Relaxed structures: In4P3As

In In4P3As, every In atom was replaced by Al or Ga. Each began in the structure of In4P3As, and the atoms and the lattice relaxed within its symmetry.

In4P3As (Pm), relaxed in r2SCAN (VASP):
{"group": "Pm", "cell": {"a": 6.901, "b": 4.204, "c": 7.278, "beta": 90.01}, "sites": [["As", "1b", 0.1271, 0.5, 0.8343], ["In", "1a", 0.497, 0, 0.3332], ["In", "1a", 0.9965, 0, 0.6601], ["In", "1b", 0.5094, 0.5, 0.8337], ["In", "1b", 0.9959, 0.5, 0.1729], ["P", "1a", 0.1246, 0, 0.3321], ["P", "1a", 0.6255, 0, 0.6643], ["P", "1b", 0.6239, 0.5, 0.1693]]}

In4P3As (Pm), relaxed in PBEsol (VASP):
{"group": "Pm", "cell": {"a": 6.869, "b": 4.187, "c": 7.247, "beta": 90.02}, "sites": [["As", "1b", 0.1272, 0.5, 0.8344], ["In", "1a", 0.4969, 0, 0.3333], ["In", "1a", 0.9965, 0, 0.6597], ["In", "1b", 0.51, 0.5, 0.8338], ["In", "1b", 0.9957, 0.5, 0.1731], ["P", "1a", 0.1246, 0, 0.3319], ["P", "1a", 0.6254, 0, 0.6643], ["P", "1b", 0.6237, 0.5, 0.1695]]}

In4P3As (Pm), relaxed in WC (SIESTA):
{"group": "Pm", "cell": {"a": 6.901, "b": 4.208, "c": 7.282, "beta": 90.01}, "sites": [["As", "1b", 0.127, 0.5, 0.8344], ["In", "1a", 0.4971, 0, 0.3333], ["In", "1a", 0.9967, 0, 0.6599], ["In", "1b", 0.5095, 0.5, 0.8338], ["In", "1b", 0.9958, 0.5, 0.173], ["P", "1a", 0.1246, 0, 0.3319], ["P", "1a", 0.6255, 0, 0.6644], ["P", "1b", 0.6237, 0.5, 0.1694]]}

Al4P3As (Pm), relaxed in WC (SIESTA):
{"group": "Pm", "cell": {"a": 6.428, "b": 3.915, "c": 6.775, "beta": 90.0}, "sites": [["Al", "1a", 0.0039, 0, 0.3406], ["Al", "1a", 0.5028, 0, 0.6667], ["Al", "1b", 0.0043, 0.5, 0.8263], ["Al", "1b", 0.4898, 0.5, 0.1664], ["As", "1b", 0.8731, 0.5, 0.1657], ["P", "1a", 0.3745, 0, 0.3357], ["P", "1a", 0.8753, 0, 0.668], ["P", "1b", 0.3762, 0.5, 0.8306]]}

Ga4P3As (Pm), relaxed in r2SCAN (VASP):
{"group": "Pm", "cell": {"a": 6.395, "b": 3.88, "c": 6.714, "beta": 90.0}, "sites": [["As", "1b", 0.8729, 0.5, 0.166], ["Ga", "1a", 0.0042, 0, 0.3407], ["Ga", "1a", 0.5033, 0, 0.6667], ["Ga", "1b", 0.0045, 0.5, 0.8262], ["Ga", "1b", 0.4906, 0.5, 0.1665], ["P", "1a", 0.3737, 0, 0.3357], ["P", "1a", 0.8752, 0, 0.6675], ["P", "1b", 0.3755, 0.5, 0.8308]]}

Ga4P3As (Pm), relaxed in PBEsol (VASP):
{"group": "Pm", "cell": {"a": 6.377, "b": 3.872, "c": 6.699, "beta": 90.01}, "sites": [["As", "1b", 0.1272, 0.5, 0.834], ["Ga", "1a", 0.4965, 0, 0.3334], ["Ga", "1a", 0.9957, 0, 0.6588], ["Ga", "1b", 0.5103, 0.5, 0.8337], ["Ga", "1b", 0.9953, 0.5, 0.174], ["P", "1a", 0.1247, 0, 0.3322], ["P", "1a", 0.6261, 0, 0.6643], ["P", "1b", 0.6242, 0.5, 0.1696]]}

Ga4P3As (Pm), relaxed in WC (SIESTA):
{"group": "Pm", "cell": {"a": 6.422, "b": 3.898, "c": 6.744, "beta": 90.0}, "sites": [["As", "1b", 0.127, 0.5, 0.834], ["Ga", "1a", 0.4968, 0, 0.3335], ["Ga", "1a", 0.9958, 0, 0.6588], ["Ga", "1b", 0.5097, 0.5, 0.8338], ["Ga", "1b", 0.9954, 0.5, 0.1739], ["P", "1a", 0.1249, 0, 0.3321], ["P", "1a", 0.6262, 0, 0.6645], ["P", "1b", 0.6243, 0.5, 0.1695]]}
